Crystal record: AsBi3P2 (Cm)

This crystal was built from AsP5 (Cm) by replacing 60% of the P by Bi in an ordered pattern.

Structure relaxed by r2SCAN+D3(BJ) in our DFT code. Relaxed separately: the hybrid HSE06+D3(BJ) (our DFT code) and rVV10 (our DFT code).

Computing times, on virtual CPUs of a shared AMD EPYC server
Method | k-points | One run
r2SCAN+D3(BJ) (our DFT code) | 11×11×11 | 3.3 min on 2 CPUs
r2SCAN+D3(BJ) (VASP) | 11×11×11 | not given
rVV10 (our DFT code) | 11×11×11 | 2.6 min on 2 CPUs
r2SCAN+D3(BJ)-ATM (our DFT code) | 11×11×11 | 1.8 min on 2 CPUs
r2SCANh (our DFT code) | 6×6×6 | 73 s on 6 CPUs
HSE06+D3(BJ) (our DFT code) | 10×10×10 | 2.1 min on 16 CPUs
One run is the wall time to compute the 6-atom cell from scratch, at fixed geometry with those k-points, plus any analysis of its bands, orbitals and charges, which differs between methods.

A machine-learned potential finds that this structure, once disturbed, distorts and gains at least 91 meV per atom. Spin-orbit coupling is left out of the properties listed below, though the crystal holds Bi. The formation energy's elemental references include orthorhombic P. HSE06+D3(BJ) (our DFT code): In tests on layered crystals, this functional made a layer's own lattice about 1% too small, and put the layers about 3% too close.

Method | Band gap (eV) | Formation energy (eV/atom) | Volume per atom (Å³) | Harmonic-mean electron mass (m_e)
r2SCAN+D3(BJ) | 0.37 | 0.097 | 28.13 | 0.201
HSE06+D3(BJ) | 0.29 | 0.119 | 25.84 | n/a
rVV10 | 0.06 | 0.109 | 29.48 | n/a

In r2SCAN+D3(BJ) the gap is indirect; the valence edge is mainly P p and As p. The hybrid r2SCANh in our DFT code disagrees on the band gap, giving 0.67 eV. The cohesive energies that follow leave out zero-point motion and spin-orbit coupling. Auxiliary-field quantum Monte Carlo (AFQMC, in our DFT code with VASP) gives a cohesive energy of 2.86 ± 0.13 eV/atom at the r2SCAN+D3(BJ) geometry, while PBEsol gives 3.19, r2SCAN gives 2.65, Hartree-Fock gives 0.37 and the RPA on Hartree-Fock's orbitals gives 2.22.

At 0 K, the machine-learned potential MACE-MPA-0+D3(BJ) finds it unstable against strain. In r2SCAN+D3(BJ) it is unstable against its elements.

{"space_group": "Cm (No. 8)", "abc_angstrom": [11.696, 4.004, 8.224], "angles": [90, 118.77, 90], "sites": [["Bi", "2a", 0.9491, 0, 0.5223], ["Bi", "2a", 0.7554, 0, 0.8798], ["Bi", "2a", 0.5988, 0, 0.2373], ["P", "2a", 0.3873, 0, 0.2748], ["P", "2a", 0.2061, 0, 0.6347], ["As", "2a", 0.0152, 0, 0.9747]]}